Relaxed structures: Ag2ClBr

Films of Ag2ClBr were cut with (010), (100) or (110) faces. Each has the bulk's composition, and bare surfaces. Indices refer to the conventional cell of the ordered crystal (Fmm2). On the tetragonal axes of the simpler crystal in which Cl and Br aren't told apart, (010) is of the type {110}, (100) is of the type {110} and (110) is of the type {100}. The in-plane lattice was held at the bulk's, and all atoms relaxed.

The (010) surface of Ag2ClBr (Fmm2), 11.8 Å film, relaxed in HSE06 (VASP):
16
Lattice="6.8954 -0.1526 0 -3.0149 6.2032 0 0 0 22.9131" pbc="T T F"
Br 1.524 2.376 6.137
Ag 0.297 0.462 7.299
Ag 3.362 2.198 8.112
Ag 0.595 3.972 8.112
Cl 4.835 0.07 8.403
Cl -1.953 4.424 8.403
Br 1.4 2.183 10.188
Ag 3.814 5.946 10.244
Ag 1.873 2.921 12.669
Br 3.34 5.208 12.725
Cl 3.002 1.246 14.51
Cl -0.12 3.248 14.51
Ag 5.55 0.794 14.801
Ag -1.593 5.376 14.801
Ag 2.237 3.488 15.614
Br 3.464 5.402 16.776

The (010) surface of Ag2ClBr (Fmm2), 11.8 Å film, relaxed in PBEsol (VASP):
16
Lattice="6.6697 0 0 -2.7821 6.0618 0 0 0 22.9131" pbc="T T F"
Br 1.483 2.313 6.221
Ag 0.326 0.509 7.519
Ag 3.244 2.359 8.218
Ag 0.791 3.932 8.218
Cl 4.613 0.182 8.463
Cl -1.758 4.268 8.463
Ag 3.826 5.966 10.23
Br 1.373 2.141 10.287
Br 3.317 5.172 12.626
Ag 1.883 2.935 12.683
Cl 2.967 1.237 14.45
Cl -0.113 3.213 14.45
Ag 5.517 0.902 14.695
Ag -1.482 5.39 14.695
Ag 2.27 3.54 15.394
Br 3.427 5.344 16.692

The (010) surface of Ag2ClBr (Fmm2), 11.8 Å film, relaxed in r2SCAN (VASP):
16
Lattice="6.7701 0.0062 0 -2.8183 6.1556 0 0 0 22.9131" pbc="T T F"
Br 1.509 2.353 6.126
Ag 0.334 0.521 7.448
Ag 3.301 2.405 8.147
Ag 0.809 4.004 8.147
Cl 4.687 0.192 8.419
Cl -1.781 4.34 8.419
Ag 3.878 6.047 10.217
Br 1.391 2.168 10.253
Ag 1.902 2.966 12.696
Br 3.366 5.249 12.66
Cl 3.013 1.265 14.494
Cl -0.107 3.266 14.494
Ag 5.603 0.929 14.766
Ag -1.493 5.48 14.766
Ag 2.31 3.602 15.465
Br 3.485 5.434 16.787

The (110) surface of Ag2ClBr (Fmm2), 8.1 Å film, relaxed in HSE06 (VASP):
16
Lattice="7.188 0 0 0 8.5552 0 0 0 19.8273" pbc="T T F"
Cl 6.205 2.457 6.44
Br 2.61 5.817 6.4
Ag 4.351 3.991 6.605
Ag 0.745 4.141 6.596
Br 2.504 2.711 8.971
Cl 6.043 5.178 9.074
Ag 6.992 2.747 9.187
Ag 3.435 5.269 9.197
Ag 3.398 0.871 10.64
Ag 7.029 6.905 10.63
Cl 2.449 6.996 10.754
Br 6.098 0.907 10.857
Ag 4.339 8.033 13.231
Ag 0.757 8.183 13.222
Cl 2.611 1.162 13.387
Br 6.204 6.356 13.427

The (110) surface of Ag2ClBr (Fmm2), 8.1 Å film, relaxed in PBEsol (VASP):
16
Lattice="7.2013 0 0 0 8.1519 0 0 0 19.8273" pbc="T T F"
Cl 6.157 2.307 6.536
Br 2.553 5.534 6.493
Ag 0.694 3.92 6.746
Ag 4.318 3.784 6.756
Br 2.534 2.461 8.973
Cl 6.056 5.036 9.093
Ag 7.122 2.722 9.194
Ag 3.512 4.951 9.185
Ag 3.521 0.726 10.633
Ag 7.112 6.649 10.642
Cl 2.456 6.564 10.734
Br 6.135 0.987 10.855
Ag 4.295 7.68 13.081
Ag 0.717 7.816 13.071
Cl 2.557 1.141 13.291
Br 6.154 6.066 13.334

The (110) surface of Ag2ClBr (Fmm2), 8.1 Å film, relaxed in r2SCAN (VASP):
16
Lattice="7.3202 0 0 0 8.2928 0 0 0 19.8273" pbc="T T F"
Cl 6.279 2.386 6.494
Br 2.615 5.67 6.476
Ag 4.415 3.9 6.705
Ag 0.722 4.033 6.706
Br 2.555 2.474 8.937
Cl 6.144 5.151 9.048
Ag 7.21 2.786 9.179
Ag 3.551 4.982 9.218
Ag 3.549 0.722 10.649
Ag 7.211 6.818 10.609
Cl 2.484 6.65 10.78
Br 6.215 1.034 10.89
Ag 4.382 7.768 13.122
Ag 0.755 7.901 13.122
Cl 2.619 1.122 13.333
Br 6.275 6.13 13.351
